Tetragonal Ba2LaRuS2O4 from first principles

Ba2LaRuS2O4 was built from Ba2NdRuO6 (Fm-3m) by replacing Nd by La, then replacing 33.3% of the O by S in an ordered pattern.

How was it computed?
Structure relaxed by r2SCAN in a DFT program. Also run on that structure: the hybrid HSE06.

Computing times, on virtual CPUs of a shared AMD EPYC server
Method | k-points | One run
r2SCAN | 7×7×7 | 2.3 min on 1 CPU
r2SCAN+D3(BJ)-ATM | 7×7×7 | 84 s on 1 CPU
HSE06 | 7×7×7 | 87 s on 16 CPUs
HISS | 7×7×7 | 94 s on 16 CPUs
PBEsol+DMFT (w2dynamics) | 6×6×6 | not given
One run is the wall time to compute the 10-atom cell from scratch, at fixed geometry with those k-points, plus any analysis of its bands, orbitals and charges, which differs between methods. DMFT's k-points and times are for primitive cells, which can have fewer atoms, and one run covers its bands and all the iterations of its loop.

A machine-learned potential finds that this structure, once disturbed, distorts and gains at least 54 meV per atom. The formation energy's elemental references include the S8 molecule. Bulk Ba2LaRuS2O4 was computed with parallel spins. At its relaxed geometry under PBEsol, the lower of two antiparallel starts ends about 35 meV per magnetic atom lower, so the moment, gap and stability given are not the ground state's. That test may not hold for r2SCAN, which finds much larger moments.

Where are the atoms?
The crystal is tetragonal (I4/mmm). Its primitive cell in fractional coordinates:
a, b, c = 6.75, 6.75, 6.155 Å; α, β, γ = 62.87°, 62.87°, 54.25°
O 0.7251 0.2749 0.2749
O 0.2749 0.7251 0.7251
O 0.2749 0.7251 0.2749
O 0.7251 0.2749 0.7251
S 0.2681 0.2681 0.7319
S 0.7319 0.7319 0.2681
Ru 0.5 0.5 0.5
Ba 0.25 0.25 0.25
Ba 0.75 0.75 0.75
La 0 0 0

What does the calculation predict?
Property | Method and value
Band gap (eV) | r2SCAN gives 0.47, HSE06 gives 1.68
Formation energy (eV/atom) | r2SCAN gives −2.169
Spin moment per atom (μB) | r2SCAN gives 0.30, HSE06 gives 0.30
Volume per atom (Å³) | r2SCAN gives 19.54

In r2SCAN the valence edge is mainly O p and Ru d; the conduction edge is mainly Ru d and O p. The hybrid HISS in a DFT program disagrees on the band gap, giving 2.34 eV. PBEsol in a DFT program disagrees on the band gap, giving 0.00 eV. Dynamical mean-field theory (PBEsol+DMFT in w2dynamics; U = 4.8 eV and J = 0.62 eV on Ru d; a static U of 8 eV on O p and 3 eV on S p; no 4f states) describes the paramagnet at 600 K. Such results depend on U and J, and a gap is typically 0.6 eV off. The paramagnet is an insulator, whose states are 44% Ru d just below the gap and 71% just above. It has a gap of about 0.9 eV and unscreened d moments of up to 2.4 μB.

What is known of its stability?
At 0 K, the machine-learned potential SevenNet-l3i5 finds it unstable, with imaginary vibration at the zone centre (down to 101i cm⁻¹).